Relaxed structures: Mg3CdZn2S6

In Mg3CdZn2S6, one Mg atom in 9 (site 1 of 3) was replaced by Na, Al or Bi. All runs used one cell of 36 atoms, in which the atoms and the lattice relaxed.

Mg3CdZn2S6 (Cm), relaxed in r2SCAN+D3(BJ):
{"group": "Cm", "cell": {"a": 13.054, "b": 3.932, "c": 11.192, "beta": 115.16}, "sites": [["Cd", "2a", 0.5, 0.5, 0.5017], ["Mg", "2a", 0.0015, 0, 0.0002], ["Mg", "2a", 0.1686, 0.5, 0.3274], ["Mg", "2a", 0.3321, 0, 0.6726], ["S", "2a", 0.0042, 0.5, 0.8754], ["S", "2a", 0.1693, 0, 0.7254], ["S", "2a", 0.1733, 0, 0.2039], ["S", "2a", 0.3247, 0.5, 0.5441], ["S", "2a", 0.3313, 0.5, 0.0416], ["S", "2a", 0.495, 0, 0.3575], ["Zn", "2a", 0.1684, 0.5, 0.8413], ["Zn", "2a", 0.3316, 0, 0.1589]]}

Na substituting for Mg (site 1 of 3) in Mg3CdZn2S6 (Cm), 1 in 9, relaxed in r2SCAN:
36
Lattice="6.6193 -5.9118 -0.0217 -6.6193 -5.9118 0.0217 4.8473 0 -10.249" pbc="T T T"
S 4.217 -5.912 -8.955
S 4.109 -9.725 -8.873
S 4.109 -2.099 -8.873
Zn 8.453 -7.907 -8.633
Zn 1.898 -5.912 -8.629
Zn 8.453 -3.917 -8.633
S 1.237 -7.852 -7.407
S 7.874 -5.912 -7.447
S 1.237 -3.972 -7.407
Mg 5.452 -9.855 -6.89
Mg 5.485 -5.912 -6.887
Mg 5.452 -1.969 -6.89
S 4.944 -7.88 -5.573
S 4.944 -3.944 -5.573
S -1.697 -5.912 -5.547
Cd 2.444 -7.878 -5.151
Cd 9.044 -5.912 -5.178
Cd 2.444 -3.946 -5.151
S 1.816 -9.852 -3.661
S 1.757 -5.912 -3.682
S 1.816 -1.972 -3.661
Mg 5.987 -7.861 -3.381
Mg -0.669 -5.912 -3.351
Mg 5.987 -3.963 -3.381
S 5.209 -5.912 -2.232
S -1.266 -7.902 -2.097
S -1.266 -3.922 -2.097
Zn 2.994 -5.912 -1.662
Zn -3.559 -7.883 -1.622
Zn -3.559 -3.941 -1.622
S 2.432 -7.89 -0.439
S -3.991 -5.912 -0.448
S 2.432 -3.934 -0.439
Mg -0.018 -7.889 0
Na -6.598 -5.912 0.006
Mg -0.018 -3.935 0

Na substituting for Mg (site 1 of 3) in Mg3CdZn2S6 (Cm), 1 in 9, relaxed in PBEsol:
36
Lattice="6.5934 -5.8785 -0.0259 -6.5934 -5.8785 0.0259 4.8351 0 -10.2039" pbc="T T T"
S 4.198 -5.878 -8.913
S 4.087 -9.674 -8.835
S 4.087 -2.083 -8.835
Zn 8.419 -7.863 -8.593
Zn 1.895 -5.878 -8.586
Zn 8.419 -3.894 -8.593
S 1.244 -7.806 -7.371
S 7.855 -5.878 -7.414
S 1.244 -3.95 -7.371
Mg 5.435 -9.799 -6.86
Mg 5.468 -5.878 -6.856
Mg 5.435 -1.958 -6.86
S 4.909 -7.835 -5.547
S -1.702 -5.878 -5.517
S 4.909 -3.922 -5.547
Cd 9.009 -5.878 -5.159
Cd 2.431 -7.833 -5.128
Cd 2.431 -3.924 -5.128
S 1.823 -9.796 -3.651
S 1.763 -5.878 -3.672
S 1.823 -1.96 -3.651
Mg 5.972 -7.813 -3.372
Mg 5.972 -3.943 -3.372
Mg -0.661 -5.878 -3.335
S 5.184 -5.878 -2.216
S -1.264 -7.86 -2.085
S -1.264 -3.897 -2.085
Zn 2.979 -5.878 -1.657
Zn -3.541 -7.839 -1.614
Zn -3.541 -3.918 -1.614
S 2.432 -7.846 -0.442
S -3.964 -5.878 -0.446
S 2.432 -3.911 -0.442
Mg -0.011 -7.846 -0.001
Na -6.557 -5.878 0.01
Mg -0.011 -3.911 -0.001

Na substituting for Mg (site 1 of 3) in Mg3CdZn2S6 (Cm), 1 in 9, relaxed in r2SCAN+D3(BJ):
36
Lattice="6.5856 -5.8761 -0.0226 -6.5856 -5.8761 0.0226 4.8243 0 -10.1993" pbc="T T T"
S 4.198 -5.876 -8.912
S 4.091 -9.672 -8.833
S 4.091 -2.08 -8.833
Zn 8.411 -7.857 -8.592
Zn 1.891 -5.876 -8.586
Zn 8.411 -3.895 -8.592
S 1.233 -7.805 -7.372
S 7.834 -5.876 -7.412
S 1.233 -3.948 -7.372
Mg 5.427 -9.797 -6.859
Mg 5.458 -5.876 -6.854
Mg 5.427 -1.955 -6.859
S 4.922 -7.834 -5.546
S -1.686 -5.876 -5.519
S 4.922 -3.918 -5.546
Cd 8.998 -5.876 -5.157
Cd 2.434 -7.83 -5.128
Cd 2.434 -3.923 -5.128
S 1.747 -5.876 -3.662
S 1.807 -9.792 -3.642
S 1.807 -1.96 -3.642
Mg 5.958 -7.812 -3.364
Mg 5.958 -3.94 -3.364
Mg -0.667 -5.876 -3.334
S 5.182 -5.876 -2.215
S -1.261 -7.855 -2.086
S -1.261 -3.897 -2.086
Zn 2.976 -5.876 -1.652
Zn -3.543 -7.836 -1.612
Zn -3.543 -3.916 -1.612
S 2.417 -7.842 -0.437
S -3.976 -5.876 -0.443
S 2.417 -3.91 -0.437
Mg -0.017 -7.843 -0.001
Na -6.56 -5.876 0.004
Mg -0.017 -3.909 -0.001

Al substituting for Mg (site 1 of 3) in Mg3CdZn2S6 (Cm), 1 in 9, relaxed in r2SCAN:
36
Lattice="6.5229 -5.9483 0.0071 -6.5229 -5.9483 -0.0071 4.7326 0 -10.2526" pbc="T T T"
S 4.147 -10.039 -9.055
S 4.147 -1.857 -9.055
S 4.078 -5.948 -8.993
Zn 8.276 -7.893 -8.626
Zn 1.752 -5.948 -8.599
Zn 8.276 -4.004 -8.626
S 1.268 -7.958 -7.484
S 1.268 -3.939 -7.484
S 7.752 -5.948 -7.441
Mg -1.101 -7.921 -6.891
Mg 5.362 -5.948 -6.891
Mg -1.101 -3.976 -6.891
S 4.876 -7.938 -5.577
S -1.622 -5.948 -5.583
S 4.876 -3.958 -5.577
Cd 2.345 -7.931 -5.144
Cd 2.345 -3.965 -5.144
Cd 2.372 0 -5.14
S 1.745 -9.916 -3.655
S 1.745 -1.98 -3.655
S 1.81 -5.948 -3.625
Mg -0.655 -9.885 -3.353
Mg -0.62 -5.948 -3.36
Mg -0.655 -2.012 -3.353
S -1.33 -7.914 -2.076
S -1.33 -3.982 -2.076
S 5.317 -5.948 -1.945
Zn 2.89 -9.891 -1.644
Zn 2.925 -5.948 -1.585
Zn 2.89 -2.006 -1.644
S 2.402 -7.929 -0.421
S -4.264 -5.948 -0.413
S 2.402 -3.967 -0.421
Mg -0.022 -7.931 -0.025
Al 6.519 -5.948 0.005
Mg -0.022 -3.965 -0.025

Al substituting for Mg (site 1 of 3) in Mg3CdZn2S6 (Cm), 1 in 9, relaxed in PBEsol:
36
Lattice="6.495 -5.9225 0.0072 -6.495 -5.9225 -0.0072 4.7121 0 -10.1913" pbc="T T T"
S 4.119 -9.992 -8.997
S 4.119 -1.853 -8.997
S 4.05 -5.923 -8.939
Zn 8.245 -7.859 -8.57
Zn 8.245 -3.986 -8.57
Zn 1.741 -5.923 -8.545
S 1.273 -7.924 -7.429
S 7.729 -5.923 -7.387
S 1.273 -3.921 -7.429
Mg 5.338 -5.923 -6.851
Mg -1.096 -7.886 -6.849
Mg -1.096 -3.959 -6.849
S 4.836 -7.904 -5.543
S -1.638 -5.923 -5.548
S 4.836 -3.941 -5.543
Cd 2.335 -7.898 -5.111
Cd 8.853 -5.923 -5.099
Cd 2.335 -3.947 -5.111
S 1.745 -9.873 -3.645
S 1.812 -5.923 -3.617
S 1.745 -1.972 -3.645
Mg -0.654 -9.842 -3.335
Mg -0.616 -5.923 -3.343
Mg -0.654 -2.003 -3.335
S -1.332 -7.879 -2.064
S -1.332 -3.966 -2.064
S 5.284 -5.923 -1.938
Zn 2.877 -9.85 -1.634
Zn 2.917 -5.923 -1.579
Zn 2.877 -1.995 -1.634
S 2.404 -7.895 -0.419
S -4.229 -5.923 -0.414
S 2.404 -3.95 -0.419
Mg -0.017 -7.897 -0.025
Al 6.494 -5.923 0.004
Mg -0.017 -3.948 -0.025

Al substituting for Mg (site 1 of 3) in Mg3CdZn2S6 (Cm), 1 in 9, relaxed in r2SCAN+D3(BJ):
36
Lattice="6.4819 -5.9111 0.0044 -6.4819 -5.9111 -0.0044 4.7071 0 -10.2001" pbc="T T T"
S 4.124 -9.973 -9.007
S 4.124 -1.849 -9.007
S 4.055 -5.911 -8.949
Zn 8.232 -7.844 -8.582
Zn 1.743 -5.911 -8.556
Zn 8.232 -3.978 -8.582
S 1.262 -7.908 -7.444
S 7.706 -5.911 -7.401
S 1.262 -3.914 -7.444
Mg -1.095 -7.873 -6.856
Mg 5.328 -5.911 -6.858
Mg -1.095 -3.949 -6.856
S -1.608 -5.911 -5.553
S 4.845 -7.888 -5.549
S 4.845 -3.934 -5.549
Cd 2.329 -7.882 -5.12
Cd -4.121 -5.911 -5.119
Cd 2.329 -3.94 -5.12
S 1.734 -9.855 -3.637
S 1.804 -5.911 -3.607
S 1.734 -1.967 -3.637
Mg 5.827 -7.909 -3.331
Mg -0.613 -5.911 -3.342
Mg 5.827 -3.913 -3.331
S -1.318 -7.864 -2.065
S -1.318 -3.958 -2.065
S 5.283 -5.911 -1.941
Zn 2.875 -9.831 -1.633
Zn 2.911 -5.911 -1.576
Zn 2.875 -1.991 -1.633
S 2.389 -7.88 -0.418
S -4.231 -5.911 -0.411
S 2.389 -3.942 -0.418
Mg -0.021 -7.882 -0.024
Al 6.478 -5.911 0.001
Mg -0.021 -3.94 -0.024

Bi substituting for Mg (site 1 of 3) in Mg3CdZn2S6 (Cm), 1 in 9, spin-polarized, relaxed in r2SCAN:
36
Lattice="6.6659 -5.9714 -0.0138 -6.6659 -5.9714 0.0138 4.8697 0 -10.2003" pbc="T T T"
Bi -1.482 -5.971 -9.707
S 4.265 -5.971 -8.908
S 4.039 -9.688 -8.795
S 4.039 -2.254 -8.795
Zn 8.379 -7.998 -8.593
Zn 1.945 -5.971 -8.555
Zn 8.379 -3.944 -8.593
S 1.21 -7.926 -7.389
S 7.917 -5.971 -7.428
S 1.21 -4.017 -7.389
Mg -1.184 -7.964 -6.809
Mg 5.528 -5.971 -6.836
Mg -1.184 -3.979 -6.809
S 4.97 -7.951 -5.539
S -1.751 -5.971 -5.545
S 4.97 -3.992 -5.539
Cd 2.455 -7.958 -5.132
Cd 9.086 -5.971 -5.141
Cd 2.455 -3.985 -5.132
S 1.806 -9.951 -3.675
S 1.758 -5.971 -3.696
S 1.806 -1.991 -3.675
Mg -0.667 -5.971 -3.374
Mg 6.029 -7.902 -3.349
Mg 6.029 -4.041 -3.349
S -1.267 -7.992 -2.139
S 5.254 -5.971 -2.134
S -1.267 -3.951 -2.139
Zn 3.102 -9.892 -1.719
Zn 2.999 -5.971 -1.693
Zn 3.102 -2.051 -1.719
S 2.42 -7.975 -0.473
S -3.813 -5.971 -0.534
S 2.42 -3.968 -0.473
Mg -0.027 -7.91 -0.052
Mg -0.027 -4.033 -0.052

Bi substituting for Mg (site 1 of 3) in Mg3CdZn2S6 (Cm), 1 in 9, spin-polarized, relaxed in PBEsol:
36
Lattice="6.6356 -5.9367 -0.0202 -6.6356 -5.9367 0.0202 4.8574 0 -10.1462" pbc="T T T"
Bi -1.462 -5.937 -9.64
S 4.238 -5.937 -8.858
S 4.016 -9.634 -8.75
S 4.016 -2.239 -8.75
Zn 8.344 -7.948 -8.551
Zn 8.344 -3.925 -8.551
Zn 1.929 -5.937 -8.515
S 1.22 -7.88 -7.351
S 7.892 -5.937 -7.392
S 1.22 -3.993 -7.351
Mg -1.17 -7.912 -6.772
Mg 5.507 -5.937 -6.799
Mg -1.17 -3.961 -6.772
S 4.94 -7.906 -5.504
S -1.754 -5.937 -5.506
S 4.94 -3.968 -5.504
Cd 2.447 -7.912 -5.112
Cd 9.047 -5.937 -5.122
Cd 2.447 -3.962 -5.112
S 1.808 -9.891 -3.668
S 1.775 -5.937 -3.683
S 1.808 -1.983 -3.668
Mg -0.65 -5.937 -3.355
Mg 6.01 -7.848 -3.327
Mg 6.01 -4.026 -3.327
S -1.268 -7.947 -2.128
S 5.253 -5.937 -2.064
S -1.268 -3.927 -2.128
Zn 3.087 -9.834 -1.719
Zn 2.993 -5.937 -1.683
Zn 3.087 -2.04 -1.719
S 2.418 -7.927 -0.48
S -3.796 -5.937 -0.542
S 2.418 -3.946 -0.48
Mg -0.023 -7.864 -0.054
Mg -0.023 -4.01 -0.054

Bi substituting for Mg (site 1 of 3) in Mg3CdZn2S6 (Cm), 1 in 9, spin-polarized, relaxed in r2SCAN+D3(BJ):
36
Lattice="6.6328 -5.9385 -0.016 -6.6328 -5.9385 0.016 4.8489 0 -10.1454" pbc="T T T"
Bi -1.464 -5.939 -9.646
S 4.25 -5.939 -8.859
S 4.016 -9.631 -8.748
S 4.016 -2.246 -8.748
Zn 8.336 -7.954 -8.548
Zn 1.941 -5.939 -8.51
Zn 8.336 -3.923 -8.548
S 1.202 -7.881 -7.351
S 7.88 -5.939 -7.392
S 1.202 -3.996 -7.351
Mg 5.455 -9.894 -6.788
Mg 5.506 -5.939 -6.798
Mg 5.455 -1.983 -6.788
S 4.949 -7.906 -5.507
S -1.741 -5.939 -5.514
S 4.949 -3.971 -5.507
Cd 2.444 -7.913 -5.109
Cd 9.042 -5.939 -5.118
Cd 2.444 -3.964 -5.109
S 1.796 -9.896 -3.656
S 1.753 -5.939 -3.675
S 1.796 -1.981 -3.656
Mg -0.66 -5.939 -3.355
Mg 6.003 -7.854 -3.328
Mg 6.003 -4.023 -3.328
S -1.259 -7.949 -2.131
S 5.232 -5.939 -2.104
S -1.259 -3.928 -2.131
Zn 3.087 -9.836 -1.712
Zn 2.983 -5.939 -1.679
Zn 3.087 -2.041 -1.712
S 2.405 -7.932 -0.473
S -3.786 -5.939 -0.536
S 2.405 -3.945 -0.473
Mg -0.026 -7.866 -0.055
Mg -0.026 -4.011 -0.055
